Relaxed structures: Zr4WC5

A uniaxial stress strained Zr4WC5 along [0001]. Positive strain is tensile. Indices refer to the conventional cell of the ordered crystal (R-3m). On the cubic axes of the simpler crystal in which Zr and W aren't told apart, [0001] is of the type <111>. The atoms and the rest of the lattice relaxed, so that the only stress is the imposed one.

Zr4WC5 (R-3m), -3% uniaxial strain along [0001], relaxed in PBEsol (VASP):
{"group": "R-3m", "cell": {"a": 3.275, "c": 38.646}, "sites": [["C", "3a", 0, 0, 0], ["C", "6c", 0, 0, 0.196], ["C", "6c", 0, 0, 0.4019], ["W", "3b", 0, 0, 0.5], ["Zr", "6c", 0, 0, 0.1026], ["Zr", "6c", 0, 0, 0.2991]]}

Zr4WC5 (R-3m), -1.5% uniaxial strain along [0001], relaxed in PBEsol (VASP):
{"group": "R-3m", "cell": {"a": 3.262, "c": 39.244}, "sites": [["C", "3a", 0, 0, 0], ["C", "6c", 0, 0, 0.196], ["C", "6c", 0, 0, 0.4019], ["W", "3b", 0, 0, 0.5], ["Zr", "6c", 0, 0, 0.1025], ["Zr", "6c", 0, 0, 0.2992]]}

Zr4WC5 (R-3m), +1.5% uniaxial strain along [0001], relaxed in PBEsol (VASP):
{"group": "R-3m", "cell": {"a": 3.238, "c": 40.439}, "sites": [["C", "3a", 0, 0, 0], ["C", "6c", 0, 0, 0.1962], ["C", "6c", 0, 0, 0.4019], ["W", "3b", 0, 0, 0.5], ["Zr", "6c", 0, 0, 0.1023], ["Zr", "6c", 0, 0, 0.2993]]}

Zr4WC5 (R-3m), +3% uniaxial strain along [0001], relaxed in PBEsol (VASP):
{"group": "R-3m", "cell": {"a": 3.226, "c": 41.037}, "sites": [["C", "3a", 0, 0, 0], ["C", "6c", 0, 0, 0.1962], ["C", "6c", 0, 0, 0.4019], ["W", "3b", 0, 0, 0.5], ["Zr", "6c", 0, 0, 0.1022], ["Zr", "6c", 0, 0, 0.2993]]}

Zr4WC5 (R-3m), +3% uniaxial strain along [0001], other dimensions held, relaxed in PBEsol (VASP):
{"group": "R-3m", "cell": {"a": 3.25, "c": 41.037}, "sites": [["C", "3a", 0, 0, 0], ["C", "6c", 0, 0, 0.1961], ["C", "6c", 0, 0, 0.4019], ["W", "3b", 0, 0, 0.5], ["Zr", "6c", 0, 0, 0.1022], ["Zr", "6c", 0, 0, 0.2993]]}
